Relaxed structures: Zr3Pt4Sb4

In Zr3Pt4Sb4, every Sb atom was replaced by P or As. Each began in the structure of Zr3Pt4Sb4, and the atoms and the lattice relaxed within its symmetry.

Zr3Pt4Sb4 (I-42m), relaxed in r2SCAN (our DFT code):
{"group": "I-42m", "cell": {"a": 6.382, "c": 12.537}, "sites": [["Pt", "8i", 0.2355, 0.2355, 0.8692], ["Sb", "4c", 0, 0.5, 0], ["Sb", "4e", 0, 0, 0.2659], ["Zr", "2a", 0, 0, 0], ["Zr", "4d", 0, 0.5, 0.25]]}

Zr3Pt4Sb4 (I-42m), relaxed in PBEsol (our DFT code):
{"group": "I-42m", "cell": {"a": 6.338, "c": 12.46}, "sites": [["Pt", "8i", 0.2361, 0.2361, 0.8697], ["Sb", "4c", 0, 0.5, 0], ["Sb", "4e", 0, 0, 0.2658], ["Zr", "2a", 0, 0, 0], ["Zr", "4d", 0, 0.5, 0.25]]}

Zr3Pt4Sb4 (I-42m), relaxed in r2SCAN+D3(BJ) (our DFT code):
{"group": "I-42m", "cell": {"a": 6.351, "c": 12.473}, "sites": [["Pt", "8i", 0.2361, 0.2361, 0.8696], ["Sb", "4c", 0, 0.5, 0], ["Sb", "4e", 0, 0, 0.266], ["Zr", "2a", 0, 0, 0], ["Zr", "4d", 0, 0.5, 0.25]]}

Zr3Pt4Sb4 (I-42m), relaxed in HISS (our DFT code):
{"group": "I-42m", "cell": {"a": 6.335, "c": 12.466}, "sites": [["Pt", "8i", 0.2371, 0.2371, 0.8698], ["Sb", "4c", 0, 0.5, 0], ["Sb", "4e", 0, 0, 0.2644], ["Zr", "2a", 0, 0, 0], ["Zr", "4d", 0, 0.5, 0.25]]}

Zr3Pt4Sb4 (I-42m), relaxed in LDA (SIESTA):
{"group": "I-42m", "cell": {"a": 6.322, "c": 12.41}, "sites": [["Pt", "8i", 0.2351, 0.2351, 0.8695], ["Sb", "4c", 0, 0.5, 0], ["Sb", "4e", 0, 0, 0.2668], ["Zr", "2a", 0, 0, 0], ["Zr", "4d", 0, 0.5, 0.25]]}

Zr3Pt4P4 (I-42m), unstable to distortion according to a learned potential, relaxed in PBEsol (our DFT code):
{"group": "I-42m", "cell": {"a": 5.98, "c": 11.701}, "sites": [["P", "4c", 0, 0.5, 0], ["P", "4e", 0, 0, 0.2571], ["Pt", "8i", 0.2475, 0.2475, 0.375], ["Zr", "2a", 0, 0, 0], ["Zr", "4d", 0, 0.5, 0.25]]}

Zr3Pt4P4 (I-42m), unstable to distortion according to a learned potential, relaxed in r2SCAN+D3(BJ) (our DFT code):
{"group": "I-42m", "cell": {"a": 5.993, "c": 11.72}, "sites": [["P", "4c", 0, 0.5, 0], ["P", "4e", 0, 0, 0.2576], ["Pt", "8i", 0.2477, 0.2477, 0.3749], ["Zr", "2a", 0, 0, 0], ["Zr", "4d", 0, 0.5, 0.25]]}

Zr3Pt4P4 (I-42m), unstable to distortion according to a learned potential, relaxed in HISS (our DFT code):
{"group": "I-42m", "cell": {"a": 5.979, "c": 11.728}, "sites": [["P", "4c", 0, 0.5, 0], ["P", "4e", 0, 0, 0.2558], ["Pt", "8i", 0.2486, 0.2486, 0.3744], ["Zr", "2a", 0, 0, 0], ["Zr", "4d", 0, 0.5, 0.25]]}

Zr3Pt4As4 (I-42m), relaxed in PBEsol (our DFT code):
{"group": "I-42m", "cell": {"a": 6.123, "c": 11.985}, "sites": [["As", "4c", 0, 0.5, 0], ["As", "4e", 0, 0, 0.2601], ["Pt", "8i", 0.2439, 0.2439, 0.872], ["Zr", "2a", 0, 0, 0], ["Zr", "4d", 0, 0.5, 0.25]]}

Zr3Pt4As4 (I-42m), relaxed in r2SCAN+D3(BJ) (our DFT code):
{"group": "I-42m", "cell": {"a": 6.132, "c": 11.997}, "sites": [["As", "4c", 0, 0.5, 0], ["As", "4e", 0, 0, 0.2602], ["Pt", "8i", 0.244, 0.244, 0.8719], ["Zr", "2a", 0, 0, 0], ["Zr", "4d", 0, 0.5, 0.25]]}

Zr3Pt4As4 (I-42m), relaxed in HISS (our DFT code):
{"group": "I-42m", "cell": {"a": 6.115, "c": 11.995}, "sites": [["As", "4c", 0, 0.5, 0], ["As", "4e", 0, 0, 0.2587], ["Pt", "8i", 0.2444, 0.2444, 0.8719], ["Zr", "2a", 0, 0, 0], ["Zr", "4d", 0, 0.5, 0.25]]}

Zr3Pt4As4 (I-42m), relaxed in LDA (SIESTA):
{"group": "I-42m", "cell": {"a": 6.11, "c": 11.945}, "sites": [["As", "4c", 0, 0.5, 0], ["As", "4e", 0, 0, 0.2603], ["Pt", "8i", 0.2428, 0.2428, 0.8716], ["Zr", "2a", 0, 0, 0], ["Zr", "4d", 0, 0.5, 0.25]]}

Zr3Pt4As4 (I-42m), held on the lattice of Zr3Pt4Sb4, relaxed in r2SCAN (our DFT code):
{"group": "I-42m", "cell": {"a": 6.382, "c": 12.536}, "sites": [["As", "4c", 0, 0.5, 0], ["As", "4e", 0, 0, 0.2581], ["Pt", "8i", 0.235, 0.235, 0.8672], ["Zr", "2a", 0, 0, 0], ["Zr", "4d", 0, 0.5, 0.25]]}

Zr3Pt4As4 (I-42m), held on the lattice of Zr3Pt4Sb4, relaxed in PBEsol (our DFT code):
{"group": "I-42m", "cell": {"a": 6.338, "c": 12.459}, "sites": [["As", "4c", 0, 0.5, 0], ["As", "4e", 0, 0, 0.2586], ["Pt", "8i", 0.2364, 0.2364, 0.868], ["Zr", "2a", 0, 0, 0], ["Zr", "4d", 0, 0.5, 0.25]]}

Zr3Pt4As4 (I-42m), held on the lattice of Zr3Pt4Sb4, relaxed in r2SCAN+D3(BJ) (our DFT code):
{"group": "I-42m", "cell": {"a": 6.351, "c": 12.474}, "sites": [["As", "4c", 0, 0.5, 0], ["As", "4e", 0, 0, 0.2586], ["Pt", "8i", 0.2361, 0.2361, 0.8678], ["Zr", "2a", 0, 0, 0], ["Zr", "4d", 0, 0.5, 0.25]]}

Zr3Pt4As4 (I-42m), held on the lattice of Zr3Pt4Sb4, relaxed in HISS (our DFT code):
{"group": "I-42m", "cell": {"a": 6.335, "c": 12.465}, "sites": [["As", "4c", 0, 0.5, 0], ["As", "4e", 0, 0, 0.257], ["Pt", "8i", 0.2372, 0.2372, 0.8681], ["Zr", "2a", 0, 0, 0], ["Zr", "4d", 0, 0.5, 0.25]]}
